Relaxed structures: LiInPCl

Hydrostatic pressure was applied to LiInPCl. The atoms and the lattice relaxed at each pressure.

LiInPCl (R3m), at 2 GPa, relaxed in PBE+D3(BJ) (VASP):
{"group": "R3m", "cell": {"a": 3.939, "c": 18.109}, "sites": [["Cl", "3a", 0, 0, 0.7311], ["In", "3a", 0, 0, 0.5211], ["Li", "3a", 0, 0, 0.0065], ["P", "3a", 0, 0, 0.2414]]}

LiInPCl (R3m), at 4 GPa, relaxed in PBE+D3(BJ) (VASP):
{"group": "R3m", "cell": {"a": 3.883, "c": 17.687}, "sites": [["Cl", "3a", 0, 0, 0.7331], ["In", "3a", 0, 0, 0.5196], ["Li", "3a", 0, 0, 0.0029], ["P", "3a", 0, 0, 0.2444]]}

LiInPCl (R3m), at 8 GPa, relaxed in PBE+D3(BJ) (VASP):
{"group": "R3m", "cell": {"a": 3.803, "c": 17.144}, "sites": [["Cl", "3a", 0, 0, 0.7346], ["In", "3a", 0, 0, 0.5178], ["Li", "3a", 0, 0, 0.9997], ["P", "3a", 0, 0, 0.2479]]}
